Relaxed structures: NbW2MoS8

In NbW2MoS8, one S atom in 32 (next to 2 Mo and 1 W) was replaced by As or Br. All runs used one cell of 48 atoms, in which the atoms and the lattice relaxed.

NbW2MoS8 (Pmm2), relaxed in r2SCAN+D3(BJ):
{"group": "Pmm2", "cell": {"a": 3.213, "b": 12.233, "c": 5.57}, "sites": [["Mo", "1c", 0.5, 0, 0.1679], ["Nb", "1b", 0, 0.5, 0.3282], ["S", "2g", 0, 0.126, 0.3342], ["S", "2g", 0, 0.374, 0.6717], ["S", "2h", 0.5, 0.1258, 0.8327], ["S", "2h", 0.5, 0.3709, 0.1618], ["W", "1a", 0, 0, 0.6655], ["W", "1d", 0.5, 0.5, 0.8375]]}

As substituting for S (next to 2 Mo and 1 W) in NbW2MoS8 (Pmm2), 1 in 32, relaxed in r2SCAN+D3(BJ):
48
Lattice="-6.4394 -0.0058 -5.5823 6.4394 -0.0058 -5.5823 0 -12.2005 -0.0125" pbc="T T T"
As 0 -10.508 -9.329
Nb 0 -6.096 -9.332
S 0 -1.52 -9.304
W -3.226 -0.017 -7.456
W 3.226 -0.017 -7.456
S -3.219 -7.646 -7.412
S 0 -7.641 -7.418
S 3.219 -7.646 -7.412
S -3.221 -4.571 -7.414
S 0 -4.565 -7.412
S 3.221 -4.571 -7.414
W 0 -0.013 -7.437
S -4.832 -10.682 -6.543
S -1.615 -10.687 -6.531
S 1.615 -10.687 -6.531
S 4.832 -10.682 -6.543
W -4.83 -6.109 -6.483
W -1.611 -6.107 -6.485
W 1.611 -6.107 -6.485
W 4.83 -6.109 -6.483
S -4.836 -1.548 -6.534
S -1.622 -1.549 -6.519
S 1.622 -1.549 -6.519
S 4.836 -1.548 -6.534
S -4.838 -7.682 -4.67
S -1.611 -7.685 -4.677
S 1.611 -7.685 -4.677
S 4.838 -7.682 -4.67
S -4.827 -4.52 -4.681
S -1.61 -4.527 -4.678
S 1.61 -4.527 -4.678
S 4.827 -4.52 -4.681
Mo -4.818 -0.012 -4.664
Mo 4.818 -0.012 -4.664
Mo -1.613 -0.02 -4.649
Mo 1.613 -0.02 -4.649
Nb -3.222 -6.105 -3.751
Nb 0 -6.106 -3.753
Nb 3.222 -6.105 -3.751
S -3.219 -10.679 -3.738
S 0 -10.68 -3.746
S 3.219 -10.679 -3.738
S 0 -1.55 -3.724
S -3.218 -1.55 -3.715
S 3.218 -1.55 -3.715
W 0 -0.008 -1.884
S 0 -7.641 -1.829
S 0 -4.567 -1.832

As substituting for S (next to 2 Mo and 1 W) in NbW2MoS8 (Pmm2), 1 in 32, relaxed in PBE+D3(BJ):
48
Lattice="-6.3954 -0.0075 -5.5463 6.3954 -0.0075 -5.5463 0 -11.9346 -0.0163" pbc="T T T"
As 0 -10.215 -9.28
Nb 0 -5.961 -9.266
S 0 -1.532 -9.247
S -3.197 -7.536 -7.368
S 0 -7.53 -7.378
S 3.197 -7.536 -7.368
S -3.2 -4.426 -7.371
S 0 -4.417 -7.367
S 3.2 -4.426 -7.371
W -3.201 -0.018 -7.409
W 0 -0.012 -7.389
W 3.201 -0.018 -7.409
S -4.797 -10.402 -6.501
S -1.603 -10.406 -6.492
S 1.603 -10.406 -6.492
S 4.797 -10.402 -6.501
S -4.801 -1.564 -6.488
S -1.607 -1.564 -6.474
S 1.607 -1.564 -6.474
S 4.801 -1.564 -6.488
W -4.798 -5.982 -6.448
W -1.6 -5.979 -6.45
W 1.6 -5.979 -6.45
W 4.798 -5.982 -6.448
S -4.793 -4.377 -4.652
S 4.793 -4.377 -4.652
S -4.809 -7.565 -4.636
S -1.6 -7.569 -4.647
S 1.6 -7.569 -4.647
S 4.809 -7.565 -4.636
S -1.599 -4.386 -4.649
S 1.599 -4.386 -4.649
Mo -4.783 -0.012 -4.635
Mo -1.601 -0.018 -4.62
Mo 1.601 -0.018 -4.62
Mo 4.783 -0.012 -4.635
S -3.197 -10.399 -3.722
S 0 -10.401 -3.727
S 3.197 -10.399 -3.722
Nb -3.2 -5.977 -3.721
Nb 0 -5.977 -3.723
Nb 3.2 -5.977 -3.721
S -3.196 -1.564 -3.696
S 0 -1.563 -3.702
S 3.196 -1.564 -3.696
W 0 -0.008 -1.869
S 0 -7.53 -1.822
S 0 -4.42 -1.825

Br substituting for S (next to 2 Mo and 1 W) in NbW2MoS8 (Pmm2), 1 in 32, relaxed in r2SCAN+D3(BJ):
48
Lattice="-6.4266 0.0005 -5.5747 6.4266 0.0005 -5.5747 0 -12.2135 0.0011" pbc="T T T"
Br 0 -10.445 -9.29
Nb 0 -6.098 -9.311
S 0 -1.489 -9.29
W -3.199 -0.02 -7.45
W 3.199 -0.02 -7.45
S -3.214 -7.645 -7.405
S 0 -7.639 -7.4
S 3.214 -7.645 -7.405
S -3.213 -4.557 -7.404
S 0 -4.559 -7.403
S 3.213 -4.557 -7.404
W 0 -0.01 -7.398
S -4.801 -10.69 -6.533
S -1.611 -10.687 -6.485
S 1.611 -10.687 -6.485
S 4.801 -10.69 -6.533
W -4.82 -6.1 -6.488
W -1.61 -6.1 -6.484
W 1.61 -6.1 -6.484
W 4.82 -6.1 -6.488
S -4.804 -1.561 -6.502
S -1.591 -1.566 -6.504
S 1.591 -1.566 -6.504
S 4.804 -1.561 -6.502
S -4.816 -7.673 -4.676
S -1.607 -7.679 -4.673
S 1.607 -7.679 -4.673
S 4.816 -7.673 -4.676
S -4.819 -4.526 -4.673
S -1.605 -4.527 -4.672
S 1.605 -4.527 -4.672
S 4.819 -4.526 -4.673
Mo -4.783 0 -4.661
Mo 4.783 0 -4.661
Mo -1.602 -0.02 -4.632
Mo 1.602 -0.02 -4.632
S -3.189 -10.684 -3.713
S 0 -10.691 -3.698
S 3.189 -10.684 -3.713
Nb -3.211 -6.1 -3.735
Nb 0 -6.104 -3.735
Nb 3.211 -6.1 -3.735
S -3.22 -1.567 -3.724
S 0 -1.571 -3.699
S 3.22 -1.567 -3.724
W 0 -0.024 -1.857
S 0 -7.647 -1.829
S 0 -4.559 -1.83

Br substituting for S (next to 2 Mo and 1 W) in NbW2MoS8 (Pmm2), 1 in 32, relaxed in PBE+D3(BJ):
48
Lattice="-6.3876 0.0004 -5.5392 6.3876 0.0004 -5.5392 0 -11.9917 0.0009" pbc="T T T"
Br 0 -10.225 -9.235
Nb 0 -5.985 -9.248
S 0 -1.513 -9.235
S -3.194 -7.55 -7.359
S 0 -7.541 -7.353
S 3.194 -7.55 -7.359
S -3.193 -4.429 -7.359
S 0 -4.431 -7.357
S 3.193 -4.429 -7.359
W -3.18 -0.021 -7.401
W 0 -0.014 -7.354
W 3.18 -0.021 -7.401
S -4.773 -10.453 -6.488
S 4.773 -10.453 -6.488
S -4.777 -1.576 -6.46
S -1.584 -1.581 -6.46
S 1.584 -1.581 -6.46
S 4.777 -1.576 -6.46
S -1.601 -10.451 -6.443
S 1.601 -10.451 -6.443
W -4.791 -5.988 -6.449
W -1.601 -5.988 -6.443
W 1.601 -5.988 -6.443
W 4.791 -5.988 -6.449
S -4.785 -7.573 -4.644
S -1.598 -7.582 -4.64
S 1.598 -7.582 -4.64
S 4.785 -7.573 -4.644
S -4.79 -4.4 -4.641
S -1.595 -4.401 -4.638
S 1.595 -4.401 -4.638
S 4.79 -4.4 -4.641
Mo -4.757 -0.004 -4.631
Mo -1.593 -0.02 -4.605
Mo 1.593 -0.02 -4.605
Mo 4.757 -0.004 -4.631
S 0 -10.455 -3.679
S -3.17 -10.45 -3.693
S 3.17 -10.45 -3.693
Nb -3.191 -5.988 -3.707
Nb 0 -5.993 -3.708
Nb 3.191 -5.988 -3.707
S -3.199 -1.581 -3.703
S 0 -1.583 -3.681
S 3.199 -1.581 -3.703
S 0 -7.552 -1.819
S 0 -4.43 -1.821
W 0 -0.024 -1.845
